Relaxed structures: SiSn

In SiSn, a fraction x of the Sn atoms was replaced by Ge. Every composition used one cell of 8 atoms with 4 of these sites, and the atoms and the lattice relaxed.

SiSn (Fm-3m), relaxed in PBE (VASP):
{"group": "Fm-3m", "cell": {"a": 5.651}, "sites": [["Si", "4b", 0, 0, 0.5], ["Sn", "4a", 0, 0, 0]]}

Si4Sn3Ge (Pm-3m), unstable to distortion according to a learned potential, relaxed in PBEsol (our DFT code):
{"group": "Pm-3m", "cell": {"a": 5.495}, "sites": [["Ge", "1a", 0, 0, 0], ["Si", "1b", 0.5, 0.5, 0.5], ["Si", "3d", 0, 0, 0.5], ["Sn", "3c", 0, 0.5, 0.5]]}

Si4Sn3Ge (Pm-3m), unstable to distortion according to a learned potential, relaxed in r2SCAN (our DFT code):
{"group": "Pm-3m", "cell": {"a": 5.531}, "sites": [["Ge", "1a", 0, 0, 0], ["Si", "1b", 0.5, 0.5, 0.5], ["Si", "3d", 0, 0, 0.5], ["Sn", "3c", 0, 0.5, 0.5]]}

Si2SnGe (P4/mmm), relaxed in PBE (VASP):
{"group": "P4/mmm", "cell": {"a": 3.851, "c": 5.521}, "sites": [["Ge", "1a", 0, 0, 0], ["Si", "1b", 0, 0, 0.5], ["Si", "1c", 0.5, 0.5, 0], ["Sn", "1d", 0.5, 0.5, 0.5]]}

Si2SnGe (P4/mmm), relaxed in PBEsol (our DFT code):
{"group": "P4/mmm", "cell": {"a": 3.801, "c": 5.454}, "sites": [["Ge", "1a", 0, 0, 0], ["Si", "1b", 0, 0, 0.5], ["Si", "1c", 0.5, 0.5, 0], ["Sn", "1d", 0.5, 0.5, 0.5]]}

Si2SnGe (P4/mmm), relaxed in r2SCAN (our DFT code):
{"group": "P4/mmm", "cell": {"a": 3.815, "c": 5.519}, "sites": [["Ge", "1a", 0, 0, 0], ["Si", "1b", 0, 0, 0.5], ["Si", "1c", 0.5, 0.5, 0], ["Sn", "1d", 0.5, 0.5, 0.5]]}

Si4SnGe3 (Pm-3m), unstable to distortion according to a learned potential, relaxed in PBE (VASP):
{"group": "Pm-3m", "cell": {"a": 5.36}, "sites": [["Ge", "3d", 0, 0, 0.5], ["Si", "1a", 0, 0, 0], ["Si", "3c", 0, 0.5, 0.5], ["Sn", "1b", 0.5, 0.5, 0.5]]}

Si4SnGe3 (Pm-3m), unstable to distortion according to a learned potential, relaxed in PBEsol (our DFT code):
{"group": "Pm-3m", "cell": {"a": 5.295}, "sites": [["Ge", "3d", 0, 0, 0.5], ["Si", "1a", 0, 0, 0], ["Si", "3c", 0, 0.5, 0.5], ["Sn", "1b", 0.5, 0.5, 0.5]]}

Si4SnGe3 (Pm-3m), unstable to distortion according to a learned potential, relaxed in r2SCAN (our DFT code):
{"group": "Pm-3m", "cell": {"a": 5.326}, "sites": [["Ge", "3d", 0, 0, 0.5], ["Si", "1a", 0, 0, 0], ["Si", "3c", 0, 0.5, 0.5], ["Sn", "1b", 0.5, 0.5, 0.5]]}

SiGe (Fm-3m), relaxed in PBE (VASP):
{"group": "Fm-3m", "cell": {"a": 5.236}, "sites": [["Ge", "4a", 0, 0, 0], ["Si", "4b", 0, 0, 0.5]]}

SiGe (Fm-3m), relaxed in PBEsol (our DFT code):
{"group": "Fm-3m", "cell": {"a": 5.176}, "sites": [["Ge", "4a", 0, 0, 0], ["Si", "4b", 0, 0, 0.5]]}
